Trigonal Sr2PdAg from first principles

This crystal was derived from Sr2NiCu (R3m) by replacing Ni by Pd, then replacing Cu by Ag.

We optimised the atoms and lattice with plane-wave r2SCAN in our DFT code, keeping the symmetry. For comparison we relaxed it with the hybrid HSE06 (our DFT code), PBEsol (our DFT code) and the machine-learned potential PET-MAD-S 1.6.

Computing times, on virtual CPUs of a shared AMD EPYC server
Method | k-points | One run
r2SCAN (our DFT code) | 10×10×10 | 1.7 min on 1 CPU
PBEsol (our DFT code) | 10×10×10 | 58 s on 1 CPU
r2SCAN+D3(BJ) (our DFT code) | 10×10×10 | 61 s on 1 CPU
MS0 (VASP) | 10×10×10 | not given
HSE06 (our DFT code) | 8×8×8 | 57 s on 8 CPUs
PET-MAD-S 1.6 | n/a | under 1 s on 1 CPU
One run is the wall time to compute the 4-atom cell from scratch, at fixed geometry with those k-points, plus any analysis of its bands, orbitals and charges, which differs between methods.

The Fermi velocity is from interpolated bands, which at times puts it 10 to 20% too low. HSE06 tends to make a metal's bands too wide and its moments too large, so a GGA is often nearer to measurement. The density of states is a broadened average over interpolated bands, and can be 20% or more from the value at the Fermi level itself.

{"space_group": "R3m (No. 160, hexagonal axes)", "abc_angstrom": [4.615, 4.615, 23.002], "angles": [90, 90, 120], "sites": [["Pd", "3a", 0, 0, 0.4175], ["Ag", "3a", 0, 0, 0.7524], ["Sr", "3a", 0, 0, 0.0016], ["Sr", "3a", 0, 0, 0.1687]]}

Property | r2SCAN | HSE06 | PBEsol | PET-MAD-S 1.6
Formation energy (eV/atom) | −0.377 | −0.406 | −0.332 | −0.382
Volume per atom (Å³) | 35.36 | 35.84 | 33.86 | 35.42
Bulk modulus (GPa) | n/a | 23 | 24 | 32
Density of states at E_F (states/eV per atom) | 0.62 | 0.53 | 0.61 | n/a
Shear modulus (GPa) | n/a | 8 | 9 | 13
Debye temperature from elasticity (K) | n/a | 136 | 140 | 174
Highest phonon at Γ (cm⁻¹) | 177 | 170 | 183 | 174
Mean Fermi velocity (10⁵ m/s) | 5.1 | 5.6 | 4.8 | n/a

It has no band gap in r2SCAN. It has none in HSE06 either.

At 0 K, r2SCAN finds no imaginary vibration at the zone centre.